Relaxed structures: In4NPAs2

One point defect at a time was put into In4NPAs2: N vacancy; O interstitial. The perfect cell has 32 atoms. Its lattice was held, and the atoms relaxed.

In4NPAs2 (P1), relaxed in PBE:
32
Lattice="5.5585 -2.0638 7.027 6.8354 6.1913 -0.0332 -1.277 8.255 7.0602" pbc="T T T"
As 6.876 6.188 0.104
N 3.077 2.064 1.768
In 5.234 6.192 2.184
P 6.163 4.128 3.374
P 6.163 8.255 3.374
In 1.92 2.066 3.676
In 1.92 6.194 3.676
As 9.301 6.193 5.245
As 2.466 4.129 5.278
As 2.466 8.256 5.278
In 5.086 -0.002 5.652
In 5.086 4.125 5.652
In 5.086 8.253 5.652
As 5.599 2.061 7.164
As 5.599 6.188 7.164
As 5.599 10.316 7.164
In 8.182 2.065 7.753
In 8.182 6.192 7.753
In 1.347 8.256 7.786
In 8.182 10.32 7.753
N 8.635 4.128 8.795
N 1.8 6.191 8.828
N 8.635 8.255 8.795
In 3.957 6.192 9.245
In 10.793 8.256 9.211
In 3.957 10.319 9.245
P 4.886 4.128 10.434
P 4.886 8.255 10.434
In 7.479 8.257 10.703
In 7.479 12.385 10.703
As 8.024 10.32 12.305
In 10.644 10.316 12.679

A neutral N vacancy in In4NPAs2 (P1), 32-atom cell, relaxed in PBE:
31
Lattice="5.5585 -2.0638 7.027 6.8354 6.1913 -0.0332 -1.277 8.255 7.0602" pbc="T T T"
As 6.902 6.196 0.107
N 3.099 2.053 1.823
In 5.267 6.183 2.198
P 6.081 8.354 3.28
P 6.185 4.132 3.401
In 1.832 2.088 3.679
In 1.885 6.182 3.664
As 9.353 6.193 5.196
As 2.481 4.146 5.252
As 2.482 8.226 5.295
In 5.127 8.277 5.61
In 5.147 0.04 5.693
In 5.092 4.089 5.678
As 5.599 6.212 7.155
As 5.645 10.325 7.166
As 5.509 2.074 7.282
In 8.124 5.606 7.506
In 8.24 10.692 7.684
In 8.144 1.928 7.796
In 1.379 8.334 7.819
N 8.653 3.935 8.807
N 1.863 6.352 8.864
In 10.383 8.346 9.174
In 4.026 6.231 9.315
In 4 10.327 9.257
P 4.851 4.086 10.412
P 4.979 8.292 10.467
In 7.596 8.249 10.723
In 7.498 12.376 10.706
As 8.004 10.322 12.345
In 10.643 10.337 12.681

A neutral O interstitial in In4NPAs2 (P1), 32-atom cell, relaxed in PBE:
33
Lattice="5.5585 -2.0638 7.027 6.8354 6.1913 -0.0332 -1.277 8.255 7.0602" pbc="T T T"
As 6.806 6.17 0.151
N 2.925 1.991 1.739
In 5.063 6.272 2.164
O 7.324 4.123 2.842
P 5.791 4.122 3.275
P 6.089 8.257 3.398
In 1.834 2.049 3.667
In 1.863 6.207 3.699
As 2.415 4.117 5.263
As 9.337 6.259 5.295
As 2.384 8.267 5.301
In 5.117 -0.007 5.695
In 5.035 4.107 5.687
In 4.999 8.316 5.665
As 5.607 6.221 7.086
As 5.567 2.065 7.202
As 5.591 10.299 7.247
In 8.128 2.076 7.786
In 8.14 6.236 7.755
In 1.265 8.174 7.82
In 8.183 10.347 7.793
N 8.488 4.196 8.775
N 1.939 6.174 8.827
N 8.612 8.273 8.811
In 4.086 6.19 9.199
In 10.763 8.266 9.244
In 3.782 10.233 9.216
P 4.846 4.124 10.484
P 4.865 8.269 10.453
In 7.441 8.266 10.704
In 7.918 12.377 10.833
As 8.029 10.254 12.378
In 10.637 10.276 12.75
